Crystal record: BaIn2P2 (P63/mmc)

This crystal was modelled from SrIn2P2 (P63/mmc) by replacing Sr by Ba.

How was it computed?
PBEsol: plane-wave DFT (VASP), gave the structure
G0W0@PBE: many-body GW (VASP), at the PBEsol geometry
PET-MAD-S 1.6: machine-learned potential, relaxed for itself

Computing times, on virtual CPUs of a shared server
Method | k-points | One run
PBEsol (VASP) | 7×7×2 | not given
r2SCAN (GPAW) | 7×7×2 | 3.3 min on 6 CPUs
HSE06@PBE (GPAW) | 4×4×1 | 81 s on 2 CPUs
G0W0@PBE (VASP) | 3×3×1 | not given
PET-MAD-S 1.6 | n/a | under 1 s on 1 CPU
One run is the wall time to compute the 10-atom cell from scratch, at fixed geometry with those k-points, plus any analysis of its bands, orbitals and charges, which differs between methods.

The G0W0@PBE gap is rough, as its k-mesh is coarse. The formation energy's elemental references include orthorhombic P.

What does the calculation predict?
Property | PBEsol | G0W0@PBE | PET-MAD-S 1.6
Band gap (eV) | 0.13 | 0.60 | n/a
Formation energy (eV/atom) | −0.600 | n/a | −0.776
Volume per atom (Å³) | 27.23 | n/a | 28.09
Bulk modulus (GPa) | 54 | n/a | 52

The PBEsol gap is so narrow that the bands may be crossed or inverted.

What has been measured?
A sample of this composition has been made, with a cell that fits P21/m (Rauscher et al., 2009).

What is known of its stability?
At 0 K, PBEsol finds no imaginary vibration at the zone centre.

Where are the atoms?
The crystal is hexagonal (P63/mmc). Its primitive cell in JSON:
{"lattice_angstrom": [[4.1615, 0.0, 0.0], [-2.0808, 3.604, 0.0], [0.0, 0.0, 18.1547]], "species": ["P", "P", "P", "P", "Ba", "Ba", "In", "In", "In", "In"], "fractional": [[0.6667, 0.3333, 0.6138], [0.3333, 0.6667, 0.3862], [0.3333, 0.6667, 0.1138], [0.6667, 0.3333, 0.8862], [0.0, 0.0, 0.5], [0.0, 0.0, 0.0], [0.3333, 0.6667, 0.6737], [0.6667, 0.3333, 0.3263], [0.6667, 0.3333, 0.1737], [0.3333, 0.6667, 0.8263]]}